Relaxed structures: Pb3Sn3S2Se4

In Pb3Sn3S2Se4, every Sn atom was replaced by Ge, Cd or Hg. Each began in the structure of Pb3Sn3S2Se4, and the atoms and the lattice relaxed within its symmetry.

Pb3Sn3S2Se4 (P-3m1), relaxed in PBEsol (GPAW):
{"group": "P-3m1", "cell": {"a": 4.202, "c": 20.628}, "sites": [["Pb", "1a", 0, 0, 0], ["Pb", "2d", "1/3", "2/3", 0.1626], ["S", "2d", "1/3", "2/3", 0.9184], ["Se", "2c", 0, 0, 0.2515], ["Se", "2d", "1/3", "2/3", 0.4171], ["Sn", "1b", 0, 0, 0.5], ["Sn", "2d", "1/3", "2/3", 0.6661]]}

Pb3Sn3S2Se4 (P-3m1), relaxed in OFR2 (VASP):
{"group": "P-3m1", "cell": {"a": 4.215, "c": 20.679}, "sites": [["Pb", "1a", 0, 0, 0], ["Pb", "2d", "1/3", "2/3", 0.163], ["S", "2d", "1/3", "2/3", 0.9183], ["Se", "2c", 0, 0, 0.2516], ["Se", "2d", "1/3", "2/3", 0.4172], ["Sn", "1b", 0, 0, 0.5], ["Sn", "2d", "1/3", "2/3", 0.6659]]}

Pb3Sn3S2Se4 (P-3m1), relaxed in PBE0 (VASP):
{"group": "P-3m1", "cell": {"a": 4.249, "c": 20.86}, "sites": [["Pb", "1a", 0, 0, 0], ["Pb", "2d", "1/3", "2/3", 0.1628], ["S", "2d", "1/3", "2/3", 0.9181], ["Se", "2c", 0, 0, 0.2518], ["Se", "2d", "1/3", "2/3", 0.4172], ["Sn", "1b", 0, 0, 0.5], ["Sn", "2d", "1/3", "2/3", 0.666]]}

Pb3Sn3S2Se4 (P-3m1), relaxed in HSE06 (VASP):
{"group": "P-3m1", "cell": {"a": 4.283, "c": 20.97}, "sites": [["Pb", "1a", 0, 0, 0], ["Pb", "2d", "1/3", "2/3", 0.1625], ["S", "2d", "1/3", "2/3", 0.9184], ["Se", "2c", 0, 0, 0.2507], ["Se", "2d", "1/3", "2/3", 0.4167], ["Sn", "1b", 0, 0, 0.5], ["Sn", "2d", "1/3", "2/3", 0.667]]}

Pb3Ge3S2Se4 (P-3m1), unstable to distortion according to a learned potential, relaxed in OFR2 (VASP):
{"group": "P-3m1", "cell": {"a": 4.064, "c": 20.178}, "sites": [["Ge", "1b", 0, 0, 0.5], ["Ge", "2d", "1/3", "2/3", 0.6544], ["Pb", "1a", 0, 0, 0], ["Pb", "2d", "1/3", "2/3", 0.1744], ["S", "2d", "1/3", "2/3", 0.9126], ["Se", "2c", 0, 0, 0.2694], ["Se", "2d", "1/3", "2/3", 0.4229]]}

Pb3Ge3S2Se4 (P-3m1), unstable to distortion according to a learned potential, relaxed in HSE06 (VASP):
{"group": "P-3m1", "cell": {"a": 4.117, "c": 20.306}, "sites": [["Ge", "1b", 0, 0, 0.5], ["Ge", "2d", "1/3", "2/3", 0.6547], ["Pb", "1a", 0, 0, 0], ["Pb", "2d", "1/3", "2/3", 0.1742], ["S", "2d", "1/3", "2/3", 0.9129], ["Se", "2c", 0, 0, 0.2685], ["Se", "2d", "1/3", "2/3", 0.4225]]}

Pb3Cd3S2Se4 (P-3m1), unstable to distortion according to a learned potential, relaxed in r2SCAN (VASP):
{"group": "P-3m1", "cell": {"a": 4.142, "c": 20.341}, "sites": [["Cd", "1b", 0, 0, 0.5], ["Cd", "2d", "1/3", "2/3", 0.6573], ["Pb", "1a", 0, 0, 0], ["Pb", "2d", "1/3", "2/3", 0.1726], ["S", "2d", "1/3", "2/3", 0.9137], ["Se", "2c", 0, 0, 0.2658], ["Se", "2d", "1/3", "2/3", 0.421]]}

Pb3Cd3S2Se4 (P-3m1), unstable to distortion according to a learned potential, relaxed in OFR2 (VASP):
{"group": "P-3m1", "cell": {"a": 4.106, "c": 20.133}, "sites": [["Cd", "1b", 0, 0, 0.5], ["Cd", "2d", "1/3", "2/3", 0.6573], ["Pb", "1a", 0, 0, 0], ["Pb", "2d", "1/3", "2/3", 0.1727], ["S", "2d", "1/3", "2/3", 0.9137], ["Se", "2c", 0, 0, 0.2658], ["Se", "2d", "1/3", "2/3", 0.4209]]}

Pb3Cd3S2Se4 (P-3m1), unstable to distortion according to a learned potential, relaxed in HSE06 (VASP):
{"group": "P-3m1", "cell": {"a": 4.139, "c": 20.331}, "sites": [["Cd", "1b", 0, 0, 0.5], ["Cd", "2d", "1/3", "2/3", 0.6577], ["Pb", "1a", 0, 0, 0], ["Pb", "2d", "1/3", "2/3", 0.1724], ["S", "2d", "1/3", "2/3", 0.9136], ["Se", "2c", 0, 0, 0.2657], ["Se", "2d", "1/3", "2/3", 0.421]]}

Pb3Hg3S2Se4 (P-3m1), unstable to distortion according to a learned potential, relaxed in OFR2 (VASP):
{"group": "P-3m1", "cell": {"a": 4.142, "c": 20.017}, "sites": [["Hg", "1b", 0, 0, 0.5], ["Hg", "2d", "1/3", "2/3", 0.6576], ["Pb", "1a", 0, 0, 0], ["Pb", "2d", "1/3", "2/3", 0.1719], ["S", "2d", "1/3", "2/3", 0.9149], ["Se", "2c", 0, 0, 0.2608], ["Se", "2d", "1/3", "2/3", 0.4189]]}

Pb3Hg3S2Se4 (P-3m1), unstable to distortion according to a learned potential, relaxed in PBE0 (VASP):
{"group": "P-3m1", "cell": {"a": 4.157, "c": 20.297}, "sites": [["Hg", "1b", 0, 0, 0.5], ["Hg", "2d", "1/3", "2/3", 0.6581], ["Pb", "1a", 0, 0, 0], ["Pb", "2d", "1/3", "2/3", 0.1721], ["S", "2d", "1/3", "2/3", 0.9143], ["Se", "2c", 0, 0, 0.2624], ["Se", "2d", "1/3", "2/3", 0.4197]]}

Pb3Hg3S2Se4 (P-3m1), unstable to distortion according to a learned potential, relaxed in HSE06 (VASP):
{"group": "P-3m1", "cell": {"a": 4.164, "c": 20.26}, "sites": [["Hg", "1b", 0, 0, 0.5], ["Hg", "2d", "1/3", "2/3", 0.658], ["Pb", "1a", 0, 0, 0], ["Pb", "2d", "1/3", "2/3", 0.1721], ["S", "2d", "1/3", "2/3", 0.9144], ["Se", "2c", 0, 0, 0.2621], ["Se", "2d", "1/3", "2/3", 0.4194]]}

Pb3Hg3S2Se4 (P-3m1), held on the lattice of Pb3Sn3S2Se4, relaxed in PBEsol (GPAW):
{"group": "P-3m1", "cell": {"a": 4.202, "c": 20.631}, "sites": [["Hg", "1b", 0, 0, 0.5], ["Hg", "2d", "1/3", "2/3", 0.6577], ["Pb", "1a", 0, 0, 0], ["Pb", "2d", "1/3", "2/3", 0.1718], ["S", "2d", "1/3", "2/3", 0.915], ["Se", "2c", 0, 0, 0.2609], ["Se", "2d", "1/3", "2/3", 0.4185]]}

Pb3Hg3S2Se4 (P-3m1), held on the lattice of Pb3Sn3S2Se4, relaxed in OFR2 (VASP):
{"group": "P-3m1", "cell": {"a": 4.215, "c": 20.68}, "sites": [["Hg", "1b", 0, 0, 0.5], ["Hg", "2d", "1/3", "2/3", 0.6576], ["Pb", "1a", 0, 0, 0], ["Pb", "2d", "1/3", "2/3", 0.1719], ["S", "2d", "1/3", "2/3", 0.9151], ["Se", "2c", 0, 0, 0.2603], ["Se", "2d", "1/3", "2/3", 0.4185]]}

Pb3Hg3S2Se4 (P-3m1), held on the lattice of Pb3Sn3S2Se4, relaxed in HSE06 (VASP):
{"group": "P-3m1", "cell": {"a": 4.282, "c": 20.974}, "sites": [["Hg", "1b", 0, 0, 0.5], ["Hg", "2d", "1/3", "2/3", 0.6581], ["Pb", "1a", 0, 0, 0], ["Pb", "2d", "1/3", "2/3", 0.172], ["S", "2d", "1/3", "2/3", 0.9145], ["Se", "2c", 0, 0, 0.2616], ["Se", "2d", "1/3", "2/3", 0.4189]]}
